Crystal record: Y3ZnN (P4/mmm)

This crystal was modelled from La3ZnN (P4/mmm) by replacing La by Y.

The geometry is from PBEsol (VASP, 520 eV cutoff) under symmetry constraints. Values from the machine-learned potential SevenNet-0, r2SCAN (VASP) and SCAN+rVV10 (VASP) follow a separate relaxation.

Computing times, on virtual CPUs of a shared AMD EPYC server
Method | k-points | One run
PBEsol (VASP) | 9×9×4 | 1.7 min on 1 CPU
r2SCAN (VASP) | 9×9×4 | 1.7 min on 6 CPUs
SCAN+rVV10 (VASP) | 9×9×4 | 2.7 min on 8 CPUs
HSE06 (VASP) | 5×5×2 | 3.9 min on 12 CPUs
N12-SX (VASP) | 5×5×2 | 4 min on 12 CPUs
SevenNet-0 | n/a | under 1 s on 1 CPU
One run is the wall time to compute the 5-atom cell from scratch, at fixed geometry with those k-points, plus any analysis of its bands, orbitals and charges, which differs between methods.

SCAN+rVV10 is the meta-GGA SCAN with nonlocal correlation for dispersion forces. The density of states is a broadened average over interpolated bands, and can be 20% or more from the value at the Fermi level itself.

Formation energy (eV/atom): PBEsol gives −0.822, SevenNet-0 gives −0.784, r2SCAN gives −0.863, SCAN+rVV10 gives −0.902
Volume per atom (Å³): PBEsol gives 20.18, SevenNet-0 gives 21.52, r2SCAN gives 20.94, SCAN+rVV10 gives 20.72
Bulk modulus (GPa): PBEsol gives 83, SevenNet-0 gives 62
Density of states at E_F (states/eV per atom): PBEsol gives 1.04, r2SCAN gives 0.89, SCAN+rVV10 gives 0.90
Shear modulus (GPa): PBEsol gives 45, SevenNet-0 gives 21
Debye temperature from elasticity (K): PBEsol gives 342, SevenNet-0 gives 241
Highest phonon at Γ (cm⁻¹): PBEsol gives 338, SevenNet-0 gives 315

It has no band gap in PBEsol, and the states at the Fermi level are mainly Y d.

At 0 K, PBEsol finds no imaginary vibration at the zone centre, though SevenNet-0 finds it unstable, with imaginary vibration in a supercell of 20 atoms (down to 124i cm⁻¹).

The crystal is tetragonal (P4/mmm). Its primitive cell in fractional coordinates:
a, b, c = 3.494, 3.494, 8.262 Å; α, β, γ = 90°, 90°, 90°
N 0.5 0.5 0
Zn 0 0 0.5
Y 0 0 0
Y 0.5 0.5 0.2876
Y 0.5 0.5 0.7124